Relaxed structures: Ca2MgCu3As4

In Ca2MgCu3As4, one Cu atom in 9 (4-fold site) was replaced by Co or Ag. All runs used one cell of 30 atoms, in which the atoms and the lattice relaxed.

Ca2MgCu3As4 (C222), relaxed in r2SCAN:
{"group": "C222", "cell": {"a": 5.983, "b": 6.015, "c": 10.372}, "sites": [["As", "2c", 0, 0.5, 0.5], ["As", "2d", 0, 0, 0.5], ["As", "4k", 0.25, 0.25, 0.8539], ["Ca", "4k", 0.25, 0.25, 0.2668], ["Cu", "2b", 0, 0.5, 0], ["Cu", "4k", 0.25, 0.25, 0.6238], ["Mg", "2a", 0, 0, 0]]}

Ca2MgCu3As4 (C222), relaxed in PBEsol:
{"group": "C222", "cell": {"a": 5.931, "b": 5.957, "c": 10.335}, "sites": [["As", "2c", 0, 0.5, 0.5], ["As", "2d", 0, 0, 0.5], ["As", "4k", 0.25, 0.25, 0.8534], ["Ca", "4k", 0.25, 0.25, 0.2655], ["Cu", "2b", 0, 0.5, 0], ["Cu", "4k", 0.25, 0.25, 0.6249], ["Mg", "2a", 0, 0, 0]]}

Co substituting for Cu (4-fold site) in Ca2MgCu3As4 (C222), 1 in 9, spin-polarized, relaxed in r2SCAN:
{"group": "C222", "cell": {"a": 5.977, "b": 18.036, "c": 10.374}, "sites": [["As", "2c", 0, 0.5, 0.5], ["As", "2d", 0, 0, 0.5], ["As", "4h", 0, 0.1669, 0.5], ["As", "4h", 0, 0.3331, 0.5], ["As", "4k", 0.25, 0.25, 0.1452], ["As", "8l", 0.2449, 0.4187, 0.8538], ["Ca", "4k", 0.25, 0.25, 0.7329], ["Ca", "8l", 0.2485, 0.0835, 0.269], ["Co", "2b", 0, 0.5, 0], ["Cu", "4g", 0, 0.1654, 0], ["Cu", "4k", 0.25, 0.25, 0.3757], ["Cu", "8l", 0.2499, 0.4164, 0.6237], ["Mg", "2a", 0, 0, 0], ["Mg", "4g", 0, 0.3342, 0]]}

Co substituting for Cu (4-fold site) in Ca2MgCu3As4 (C222), 1 in 9, spin-polarized, relaxed in PBEsol:
{"group": "C222", "cell": {"a": 5.899, "b": 17.747, "c": 10.37}, "sites": [["As", "2c", 0, 0.5, 0.5], ["As", "2d", 0, 0, 0.5], ["As", "4h", 0, 0.1667, 0.5], ["As", "4h", 0, 0.3333, 0.5], ["As", "4k", 0.25, 0.25, 0.1454], ["As", "8l", 0.2429, 0.4198, 0.8541], ["Ca", "4k", 0.25, 0.25, 0.737], ["Ca", "8l", 0.2494, 0.0827, 0.263], ["Co", "2b", 0, 0.5, 0], ["Cu", "4g", 0, 0.165, 0], ["Cu", "4k", 0.25, 0.25, 0.3735], ["Cu", "8l", 0.25, 0.0836, 0.6269], ["Mg", "2a", 0, 0, 0], ["Mg", "4g", 0, 0.3353, 0]]}

Ag substituting for Cu (4-fold site) in Ca2MgCu3As4 (C222), 1 in 9, relaxed in r2SCAN:
{"group": "C222", "cell": {"a": 6.005, "b": 18.14, "c": 10.419}, "sites": [["Ag", "2b", 0, 0.5, 0], ["As", "2c", 0, 0.5, 0.5], ["As", "2d", 0, 0, 0.5], ["As", "4h", 0, 0.1675, 0.5], ["As", "4h", 0, 0.3328, 0.5], ["As", "4k", 0.25, 0.25, 0.1465], ["As", "8l", 0.2364, 0.0879, 0.85], ["Ca", "4k", 0.25, 0.25, 0.7328], ["Ca", "8l", 0.2495, 0.4161, 0.2697], ["Cu", "4g", 0, 0.1698, 0], ["Cu", "4k", 0.25, 0.25, 0.376], ["Cu", "8l", 0.2494, 0.0837, 0.6211], ["Mg", "2a", 0, 0, 0], ["Mg", "4g", 0, 0.3329, 0]]}

Ag substituting for Cu (4-fold site) in Ca2MgCu3As4 (C222), 1 in 9, relaxed in PBEsol:
{"group": "C222", "cell": {"a": 5.953, "b": 17.952, "c": 10.386}, "sites": [["Ag", "2b", 0, 0.5, 0], ["As", "2c", 0, 0.5, 0.5], ["As", "2d", 0, 0, 0.5], ["As", "4h", 0, 0.1674, 0.5], ["As", "4h", 0, 0.3328, 0.5], ["As", "4k", 0.25, 0.25, 0.147], ["As", "8l", 0.2361, 0.0879, 0.8495], ["Ca", "4k", 0.25, 0.25, 0.734], ["Ca", "8l", 0.2488, 0.4163, 0.2681], ["Cu", "4g", 0, 0.1697, 0], ["Cu", "4k", 0.25, 0.25, 0.3748], ["Cu", "8l", 0.2495, 0.0836, 0.6225], ["Mg", "2a", 0, 0, 0], ["Mg", "4g", 0, 0.3331, 0]]}
